BaCuZnAl (R3m)

BaCuZnAl was built from CaCuZnAl (R3m) by replacing Ca by Ba.

Method
We optimised the atoms and lattice with plane-wave r2SCAN in our DFT code, keeping the symmetry. For comparison we relaxed it with the hybrid HSE06 (our DFT code).

Computing times, on virtual CPUs of a shared AMD EPYC server
Method | k-points | One run
r2SCAN (our DFT code) | 11×11×11 | 54 s on 1 CPU
MS2 (GPAW) | 11×11×11 | not given
HSE06 (our DFT code) | 9×9×9 | 57 s on 6 CPUs
One run is the wall time to compute the 4-atom cell from scratch, at fixed geometry with those k-points, plus any analysis of its bands, orbitals and charges, which differs between methods.

The plasma energy is the unscreened one, from the bands' slopes on the Fermi surface, which was sampled on a fine grid of its own, and not on the k-mesh. It is not the plasmon's energy, which is shifted by transitions between bands. Among metals that have been measured, Drude fits to optical data mostly come within 10% of such values for simple and noble metals. They are up to about 40% lower for transition metals and their compounds, and lower still for strongly correlated ones. The mean over directions is a root mean square, and can be far from the value in any one direction: here the values in the basal plane and along c differ by a factor of up to 1.6. The resistivity is only the part that phonons cause in a perfect, ordered crystal, by the Boltzmann equation with harmonic phonons and no thermal expansion. In tests, half of 74 compounds measured 1.1 to 2 times r2SCAN's value, or 1.2 to 2.1 times PBEsol's, in part from their defects. A quarter measured more, carbides often several times as much, and a few about a third less than was computed. The mean over directions is the inverse of the mean conductivity, and is near a polycrystal's value. HSE06 tends to make a metal's bands too wide and its moments too large, so a GGA is often nearer to measurement.

Structure
{"space_group": "R3m (No. 160, hexagonal axes)", "abc_angstrom": [4.351, 4.351, 17.574], "angles": [90, 90, 120], "sites": [["Al", "3a", 0, 0, 0.5086], ["Ba", "3a", 0, 0, 0.0016], ["Cu", "3a", 0, 0, 0.1862], ["Zn", "3a", 0, 0, 0.8132]]}

Properties
Formation energy (eV/atom): r2SCAN gives −0.251, HSE06 gives −0.228
Volume per atom (Å³): r2SCAN gives 24.01, HSE06 gives 24.70
Resistivity from phonons at 300 K (mean over directions), in μΩ cm: r2SCAN gives 31.1
Drude plasma energy (mean over directions), in eV: r2SCAN gives 4.54

It has no band gap in r2SCAN. It has none in HSE06 either.

Stability
At 0 K, r2SCAN finds no imaginary vibration in a supercell of 256 atoms.